Relaxed structures: BaBi5

In BaBi5, a fraction x of the Ba atoms was replaced by Sr. Every composition used one cell of 12 atoms with 2 of these sites, and the atoms and the lattice relaxed.

BaBi5 (C2/m), relaxed in PBEsol (our DFT code):
{"group": "C2/m", "cell": {"a": 8.7, "b": 11.13, "c": 5.042, "beta": 125.12}, "sites": [["Ba", "2a", 0, 0, 0], ["Bi", "2d", 0, 0.5, 0.5], ["Bi", "8j", 0.2179, 0.3366, 0.2187]]}

BaBi5 (C2/m), relaxed in vdW-DF3-opt2 (Quantum ESPRESSO):
{"group": "C2/m", "cell": {"a": 8.756, "b": 11.313, "c": 5.066, "beta": 125.03}, "sites": [["Ba", "2a", 0, 0, 0], ["Bi", "2d", 0, 0.5, 0.5], ["Bi", "8j", 0.2171, 0.3362, 0.2181]]}

BaBi5 (C2/m), relaxed in r2SCAN (our DFT code):
{"group": "C2/m", "cell": {"a": 8.625, "b": 11.676, "c": 5.018, "beta": 123.02}, "sites": [["Ba", "2a", 0, 0, 0], ["Bi", "2d", 0, 0.5, 0.5], ["Bi", "8j", 0.2113, 0.3349, 0.2211]]}

BaBi5 (C2/m), relaxed in HSE06 (our DFT code):
{"group": "C2/m", "cell": {"a": 8.675, "b": 11.467, "c": 5.029, "beta": 123.77}, "sites": [["Ba", "2a", 0, 0, 0], ["Bi", "2d", 0, 0.5, 0.5], ["Bi", "8j", 0.2115, 0.3354, 0.2175]]}

BaSrBi10 (C2/m), relaxed in vdW-DF3-opt2 (Quantum ESPRESSO):
{"group": "C2/m", "cell": {"a": 8.706, "b": 11.276, "c": 8.65, "beta": 108.11}, "sites": [["Ba", "2d", 0, 0.5, 0.5], ["Bi", "4i", 0.2324, 0, 0.7414], ["Bi", "8j", 0.1039, 0.1676, 0.3802], ["Bi", "8j", 0.1194, 0.3423, 0.8973], ["Sr", "2a", 0, 0, 0]]}

BaSrBi10 (C2/m), relaxed in r2SCAN (our DFT code) (doubtful: it relaxed to a cell whose proportions differ from the given one's by over 8%):
{"group": "C2/m", "cell": {"a": 8.22, "b": 11.905, "c": 9.191, "beta": 108.09}, "sites": [["Ba", "2d", 0, 0.5, 0.5], ["Bi", "4i", 0.214, 0, 0.7358], ["Bi", "8j", 0.0787, 0.176, 0.3627], ["Bi", "8j", 0.1178, 0.3384, 0.8967], ["Sr", "2a", 0, 0, 0]]}

BaSrBi10 (C2/m), relaxed in HSE06 (our DFT code):
{"group": "C2/m", "cell": {"a": 8.729, "b": 11.36, "c": 8.703, "beta": 108.8}, "sites": [["Ba", "2d", 0, 0.5, 0.5], ["Bi", "4i", 0.2299, 0, 0.7405], ["Bi", "8j", 0.0983, 0.1687, 0.3809], ["Bi", "8j", 0.1174, 0.3412, 0.9014], ["Sr", "2a", 0, 0, 0]]}

SrBi5 (C2/m), relaxed in PBEsol (our DFT code):
{"group": "C2/m", "cell": {"a": 8.543, "b": 10.95, "c": 5.139, "beta": 126.75}, "sites": [["Bi", "2d", 0, 0.5, 0.5], ["Bi", "8j", 0.2277, 0.3391, 0.2276], ["Sr", "2a", 0, 0, 0]]}

SrBi5 (C2/m), relaxed in HSE06 (our DFT code):
{"group": "C2/m", "cell": {"a": 8.559, "b": 11.426, "c": 5.033, "beta": 125.51}, "sites": [["Bi", "2d", 0, 0.5, 0.5], ["Bi", "8j", 0.2202, 0.3378, 0.222], ["Sr", "2a", 0, 0, 0]]}
